Trigonal Hf2Ti2N3 from first principles

This crystal was derived from Hf2Zr2N3 (R3m; itself made from Hf4N3 by substitution) by replacing Zr by Ti.

Method
We optimised the atoms and lattice with plane-wave PBEsol in VASP, keeping the symmetry. For comparison we relaxed it with the machine-learned potential MACE-MPA-0.

Computing times, on virtual CPUs of a shared server
Method | k-points | One run
PBEsol (VASP) | 14×14×14 | 5.1 min on 8 CPUs
MACE-MPA-0 | n/a | under 1 s on 1 CPU
One run is the wall time to compute the 7-atom cell from scratch, at fixed geometry with those k-points, plus any analysis of its bands, orbitals and charges, which differs between methods.

The density of states is a broadened average over interpolated bands, and can be 20% or more from the value at the Fermi level itself. The spins were started parallel, and another order may lie lower.

Structure
The crystal is trigonal (R3m). Its primitive cell in extended XYZ format, in Å:
7
Lattice="1.5402 2.6678 0 -1.5402 2.6678 0 0 -1.7785 10.003" pbc="T T T"
N 0 1.779 5.052
N 0 3.557 9.922
N 0 0 2.642
Ti 0 0 6.121
Ti 0 3.557 3.881
Hf 0 1.779 1.289
Hf 0 1.779 8.654

Stability
At 0 K, MACE-MPA-0 finds no imaginary vibration in a supercell of 28 atoms.

Properties
Property | Method and value
Formation energy (eV/atom) | PBEsol gives −1.684, MACE-MPA-0 gives −1.545
Spin moment per atom (μB) | PBEsol gives 0.05
Volume per atom (Å³) | PBEsol gives 11.74, MACE-MPA-0 gives 12.05
Bulk modulus (GPa) | MACE-MPA-0 gives 226
Density of states at E_F (states/eV per atom) | PBEsol gives 0.62

It has no band gap in PBEsol, and the states at the Fermi level are mainly Ti d and Hf d.